Relaxed structures: NiSbO2

A uniaxial stress strained NiSbO2 along [100]. Positive strain is tensile. Indices refer to the conventional cell of the ordered crystal (C2221). The atoms and the rest of the lattice relaxed, so that the only stress is the imposed one.

NiSbO2 (C2221), +1% uniaxial strain along [100], spin-polarized, relaxed in r2SCAN:
{"group": "C222_1", "cell": {"a": 5.223, "b": 8.553, "c": 4.896}, "sites": [["Ni", "4b", 0, 0.0189, 0.75], ["O", "8c", 0.1531, 0.1645, 0.4699], ["Sb", "4b", 0, 0.3418, 0.25]]}

NiSbO2 (C2221), +1% uniaxial strain along [100], spin-polarized, relaxed in PBEsol:
{"group": "C222_1", "cell": {"a": 5.206, "b": 8.417, "c": 4.87}, "sites": [["Ni", "4b", 0, 0.0193, 0.75], ["O", "8c", 0.1524, 0.1615, 0.4675], ["Sb", "4b", 0, 0.3491, 0.25]]}

NiSbO2 (C2221), +2% uniaxial strain along [100], spin-polarized, relaxed in r2SCAN:
{"group": "C222_1", "cell": {"a": 5.275, "b": 8.541, "c": 4.872}, "sites": [["Ni", "4b", 0, 0.0189, 0.75], ["O", "8c", 0.1537, 0.1645, 0.4702], ["Sb", "4b", 0, 0.3417, 0.25]]}

NiSbO2 (C2221), +2% uniaxial strain along [100], spin-polarized, relaxed in PBEsol:
{"group": "C222_1", "cell": {"a": 5.257, "b": 8.398, "c": 4.848}, "sites": [["Ni", "4b", 0, 0.0195, 0.75], ["O", "8c", 0.1529, 0.1615, 0.4678], ["Sb", "4b", 0, 0.3492, 0.25]]}

NiSbO2 (C2221), +3% uniaxial strain along [100], spin-polarized, relaxed in r2SCAN:
{"group": "C222_1", "cell": {"a": 5.327, "b": 8.528, "c": 4.849}, "sites": [["Ni", "4b", 0, 0.019, 0.75], ["O", "8c", 0.1542, 0.1646, 0.4705], ["Sb", "4b", 0, 0.3416, 0.25]]}

NiSbO2 (C2221), +3% uniaxial strain along [100], spin-polarized, relaxed in PBEsol:
{"group": "C222_1", "cell": {"a": 5.309, "b": 8.38, "c": 4.827}, "sites": [["Ni", "4b", 0, 0.0198, 0.75], ["O", "8c", 0.1534, 0.1616, 0.4681], ["Sb", "4b", 0, 0.3492, 0.25]]}

NiSbO2 (C2221), +3% uniaxial strain along [100], other dimensions held, spin-polarized, relaxed in r2SCAN:
{"group": "C222_1", "cell": {"a": 5.327, "b": 8.566, "c": 4.923}, "sites": [["Ni", "4b", 0, 0.0198, 0.75], ["O", "8c", 0.1518, 0.1639, 0.4706], ["Sb", "4b", 0, 0.3392, 0.25]]}

NiSbO2 (C2221), +3% uniaxial strain along [100], other dimensions held, spin-polarized, relaxed in PBEsol:
{"group": "C222_1", "cell": {"a": 5.309, "b": 8.438, "c": 4.894}, "sites": [["Ni", "4b", 0, 0.0201, 0.75], ["O", "8c", 0.1513, 0.1606, 0.4684], ["Sb", "4b", 0, 0.3463, 0.25]]}
